Computed properties of Sc3Bi2Te (C2/c)

Sc3Bi2Te was built from Sc3Sb2Te (Immm) by rearranging the Sb and Te atoms into a pattern of space group C2/c, then replacing Sb by Bi.

r2SCAN: meta-GGA DFT (VASP), gave the structure
PBEsol: plane-wave DFT (VASP), relaxed for itself
MACE-MPA-0: machine-learned potential, relaxed for itself

Computing times, on virtual CPUs of a shared Intel Xeon server
Method | k-points | One run
r2SCAN (VASP) | 5×4×5 | not given
r2SCAN (GPAW) | 5×4×5 | 63 min on 8 CPUs
PBEsol (VASP) | 5×4×5 | not given
MACE-MPA-0 | n/a | under 1 s on 1 CPU
One run is the wall time to compute the 12-atom cell from scratch, at fixed geometry with those k-points, plus any analysis of its bands, orbitals and charges, which differs between methods.

The density of states is a broadened average over interpolated bands, and can be 20% or more from the value at the Fermi level itself.

The crystal is monoclinic (C2/c). Its primitive cell in POSCAR format:
Sc3Bi2Te
1.0
4.225 5.9731 0.0003
4.2236 -5.9721 0.0003
-2.1121 -2.9865 -6.3445
Sc Bi Te
6 4 2
Direct
0.9954 0.0003 0.9977
0.5023 0.4997 0.9977
0.1644 0.5003 0.3356
0.6712 0.9997 0.3356
0.3333 0 0.6667
0.8333 0.5 0.6667
0.5826 0.75 0.6653
0.084 0.25 0.6681
0.9167 0.75 0.3335
0.7499 0.25 0.9999
0.4162 0.25 0.3324
0.2505 0.75 0.0009

Property | r2SCAN | PBEsol | MACE-MPA-0
Formation energy (eV/atom) | −1.019 | −0.892 | −0.846
Volume per atom (Å³) | 26.68 | 25.63 | 26.79
Bulk modulus (GPa) | n/a | n/a | 59
Density of states within 0.4 eV of E_F (states/eV per atom) | 0.50 | 0.48 | n/a

It has no band gap in r2SCAN, and the states at the Fermi level are mainly Sc d.

At 0 K, MACE-MPA-0 finds no imaginary vibration at the zone centre.